Relaxed structures: ZrNi3

In ZrNi3, one Ni atom in 18 was replaced by Al, Cu or Pt. All runs used one cell of 24 atoms, in which the atoms and the lattice relaxed.

Al substituting for Ni in ZrNi3 (P63/mmc), 1 in 18, relaxed in r2SCAN:
24
Lattice="5.3244 0 4.3363 -2.6603 4.5277 4.3339 -2.6603 -4.5277 4.3339" pbc="T T T"
Ni -1.281 -0.738 3.233
Ni 1.283 -0.738 3.27
Al 0.001 1.306 3.251
Zr -2.673 -1.437 5.331
Ni -1.419 -3.776 5.436
Zr 2.663 -1.495 5.419
Ni -0.007 -1.403 5.397
Ni 1.234 0.746 5.399
Ni 4.092 0.746 5.44
Ni -1.24 0.752 5.4
Ni -2.651 3.125 5.439
Zr 0.015 3.091 5.505
Ni 2.709 -3.13 7.588
Zr 0.13 -3.016 7.576
Ni -4.034 -0.773 7.599
Ni -1.284 -0.773 7.571
Ni 1.212 -0.694 7.559
Ni -0.043 1.398 7.585
Zr -2.659 1.478 7.585
Zr 2.536 1.511 7.596
Ni 1.454 3.834 7.614
Ni -1.22 0.71 9.746
Ni 0.003 -1.432 9.753
Ni 1.225 0.71 9.761

Al substituting for Ni in ZrNi3 (P63/mmc), 1 in 18, relaxed in PBEsol:
24
Lattice="5.2912 0 4.3214 -2.644 4.5007 4.3195 -2.644 -4.5007 4.3195" pbc="T T T"
Ni -1.278 -0.737 3.222
Al 0.001 1.307 3.24
Ni 1.28 -0.737 3.259
Zr -2.657 -1.429 5.314
Ni -1.403 -3.751 5.415
Zr 2.646 -1.486 5.401
Ni -0.008 -1.402 5.38
Ni 1.232 0.743 5.383
Ni 4.06 0.743 5.419
Ni -1.239 0.75 5.385
Ni -2.634 3.099 5.42
Zr 0.014 3.072 5.486
Ni -1.28 -0.77 7.546
Ni 1.21 -0.694 7.534
Ni 2.69 -3.104 7.561
Zr 0.128 -2.999 7.55
Ni -4.007 -0.77 7.573
Ni -0.042 1.397 7.56
Zr -2.643 1.469 7.56
Zr 2.52 1.501 7.571
Ni 1.439 3.807 7.588
Ni 0.002 -1.43 9.72
Ni -1.218 0.71 9.713
Ni 1.223 0.71 9.728

Cu substituting for Ni in ZrNi3 (P63/mmc), 1 in 18, relaxed in r2SCAN:
24
Lattice="5.2782 0 4.3041 -2.6397 4.5393 4.3048 -2.6397 -4.5393 4.3048" pbc="T T T"
Ni -1.237 -0.711 3.223
Ni 1.237 -0.711 3.234
Cu 0 1.406 3.228
Zr -2.641 -1.491 5.343
Ni -1.406 -3.821 5.378
Zr 2.639 -1.505 5.381
Ni -0.004 -1.41 5.375
Ni -1.234 0.719 5.384
Ni 1.233 0.721 5.381
Ni 4.044 0.721 5.38
Zr 0.001 3.048 5.419
Ni -2.636 3.13 5.387
Ni 2.652 -3.128 7.53
Zr 0.043 -3.033 7.527
Ni -4.037 -0.726 7.535
Ni -1.242 -0.726 7.532
Ni 1.218 -0.708 7.526
Ni -0.014 1.412 7.536
Zr -2.64 1.501 7.533
Zr 2.595 1.506 7.539
Ni 1.42 3.831 7.54
Ni -0.001 -1.431 9.685
Ni -1.227 0.704 9.683
Ni 1.225 0.704 9.688

Cu substituting for Ni in ZrNi3 (P63/mmc), 1 in 18, relaxed in PBEsol:
24
Lattice="5.2467 0 4.2878 -2.6239 4.5125 4.2885 -2.6239 -4.5125 4.2885" pbc="T T T"
Ni -1.235 -0.709 3.211
Ni 1.235 -0.709 3.221
Cu 0 1.404 3.216
Zr -2.625 -1.483 5.323
Ni -1.392 -3.795 5.358
Zr 2.623 -1.496 5.36
Ni -0.004 -1.408 5.355
Ni -1.232 0.717 5.363
Ni 1.231 0.719 5.36
Ni 4.015 0.719 5.36
Zr 0.001 3.03 5.397
Ni -2.621 3.104 5.366
Ni 2.636 -3.103 7.501
Zr 0.042 -3.015 7.499
Ni -4.008 -0.725 7.506
Ni -1.241 -0.725 7.503
Ni 1.217 -0.707 7.498
Ni -0.014 1.41 7.508
Zr -2.624 1.492 7.505
Zr 2.58 1.497 7.51
Ni 1.405 3.805 7.511
Ni -0.001 -1.427 9.649
Ni -1.225 0.703 9.647
Ni 1.223 0.703 9.651

Pt substituting for Ni in ZrNi3 (P63/mmc), 1 in 18, relaxed in r2SCAN:
24
Lattice="5.3045 0 4.2997 -2.6527 4.5761 4.3004 -2.6527 -4.5761 4.3004" pbc="T T T"
Ni -1.255 -0.751 3.217
Ni 1.255 -0.751 3.233
Pt 0 1.451 3.225
Ni -1.402 -3.872 5.342
Zr -2.658 -1.495 5.331
Ni 4.053 0.703 5.344
Zr 2.652 -1.527 5.375
Ni 0.001 -1.426 5.38
Ni -1.251 0.704 5.408
Ni 1.251 0.703 5.406
Zr 0.004 3.081 5.42
Ni -2.654 3.15 5.371
Ni 2.668 -3.155 7.517
Zr 0.053 -3.048 7.52
Ni -4.075 -0.706 7.525
Ni -1.231 -0.706 7.526
Ni 1.221 -0.703 7.519
Ni -0.016 1.421 7.534
Zr -2.653 1.52 7.525
Zr 2.598 1.528 7.531
Ni 1.43 3.873 7.532
Ni -0.001 -1.418 9.675
Ni -1.228 0.712 9.674
Ni 1.226 0.712 9.677

Pt substituting for Ni in ZrNi3 (P63/mmc), 1 in 18, relaxed in PBEsol:
24
Lattice="5.2739 0 4.2817 -2.6375 4.5487 4.2823 -2.6375 -4.5487 4.2823" pbc="T T T"
Ni -1.254 -0.749 3.203
Ni 1.254 -0.749 3.22
Pt 0 1.444 3.212
Ni -1.389 -3.843 5.322
Zr -2.643 -1.486 5.31
Ni 4.024 0.703 5.324
Ni -2.639 3.125 5.349
Zr 2.637 -1.518 5.352
Ni 0.001 -1.423 5.356
Ni -1.249 0.705 5.383
Ni 1.249 0.703 5.381
Zr 0.005 3.063 5.395
Ni 2.652 -3.13 7.486
Zr 0.052 -3.03 7.488
Ni -4.046 -0.706 7.494
Ni -1.23 -0.706 7.494
Ni 1.219 -0.702 7.486
Ni -0.016 1.419 7.501
Zr -2.638 1.51 7.494
Zr 2.584 1.519 7.499
Ni 1.417 3.846 7.501
Ni -0.001 -1.416 9.635
Ni -1.226 0.71 9.633
Ni 1.224 0.71 9.637
